Computed properties of LiBa2AgAs2 (P-6m2)

This crystal was modelled from LiBa2AgP2 (P-6m2) by replacing P by As.

How was it computed?
r2SCAN: meta-GGA DFT (VASP), gave the structure
HSE06: hybrid DFT (VASP), relaxed for itself
PBEsol: plane-wave DFT (Quantum ESPRESSO), relaxed for itself
PET-MAD-S 1.6: machine-learned potential, relaxed for itself

Computing times, on virtual CPUs of a shared Intel Xeon server
Method | k-points | One run
r2SCAN (VASP) | 7×7×3 | not given
PBEsol (Quantum ESPRESSO) | 7×7×3 | 2.2 min on 2 CPUs
mBJ (VASP) | 7×7×3 | not given
mTASK (VASP) | 7×7×3 | not given
PBE0-1/3 (VASP) | 4×4×2 | not given
HSE06 (VASP) | 4×4×2 | not given
PET-MAD-S 1.6 | n/a | 1 s on 1 CPU
One run is the wall time to compute the 6-atom cell from scratch, at fixed geometry with those k-points, plus any analysis of its bands, orbitals and charges, which differs between methods. Semilocal runs correct the energies, forces and stresses of PBE0-1/3 (VASP) and HSE06 (VASP) for a coarse k-mesh, and a single run's time leaves them out.

The HSE06 k-mesh is coarse, which can put its gap about 0.05 eV off.

Where are the atoms?
data_LiBa2AgAs2
_symmetry_space_group_name_H-M 'P-6m2'
_symmetry_Int_Tables_number 187
_cell_length_a 4.623
_cell_length_b 4.623
_cell_length_c 8.93
_cell_angle_alpha 90
_cell_angle_beta 90
_cell_angle_gamma 120
loop_
_atom_site_label
_atom_site_fract_x
_atom_site_fract_y
_atom_site_fract_z
Li1 0 0 0
As1 0 0 0.5
As2 0.6667 0.3333 0
Ag1 0.6667 0.3333 0.5
Ba1 0.3333 0.6667 0.2493

What does the calculation predict?
Property | r2SCAN | HSE06 | PBEsol | PET-MAD-S 1.6
Band gap (eV) | 0.79 | 1.10 | 0.43 | n/a
Formation energy (eV/atom) | −1.074 | −1.036 | −0.900 | −1.079
Volume per atom (Å³) | 27.55 | 27.48 | 26.62 | 27.50
Bulk modulus (GPa) | n/a | n/a | 46 | 43
Harmonic-mean hole mass (m_e) | 0.14 | 0.15 | 0.09 | n/a
Shear modulus (GPa) | n/a | n/a | 31 | 31

In r2SCAN the gap is direct; the valence edge is mainly As p and Ag d; the conduction edge is mainly Ag s and As s. PBE0-1/3 typically makes a semiconductor's gap 1.1 eV too wide. The hybrid PBE0-1/3 in the program VASP disagrees on the band gap, giving 2.16 eV.

What is known of its stability?
At 0 K, r2SCAN finds no imaginary vibration at the zone centre.